Relaxed structures: SrO2

In SrO2, a fraction x of the Sr atoms was replaced by Ba. Every composition used one cell of 12 atoms with 4 of these sites, and the atoms and the lattice relaxed.

BaO2 (Pnma), relaxed in PBEsol (VASP):
{"group": "Pnma", "cell": {"a": 7.608, "b": 5.161, "c": 6.044}, "sites": [["Ba", "4c", 0.1923, 0.75, 0.9989], ["O", "4c", 0.1421, 0.25, 0.8761], ["O", "4c", 0.1433, 0.25, 0.1215]]}

BaO2 (Pnma), relaxed in r2SCAN (VASP):
{"group": "Pnma", "cell": {"a": 7.582, "b": 5.208, "c": 6.172}, "sites": [["Ba", "4c", 0.1955, 0.75, 0.9987], ["O", "4c", 0.1437, 0.25, 0.8773], ["O", "4c", 0.1454, 0.25, 0.1197]]}
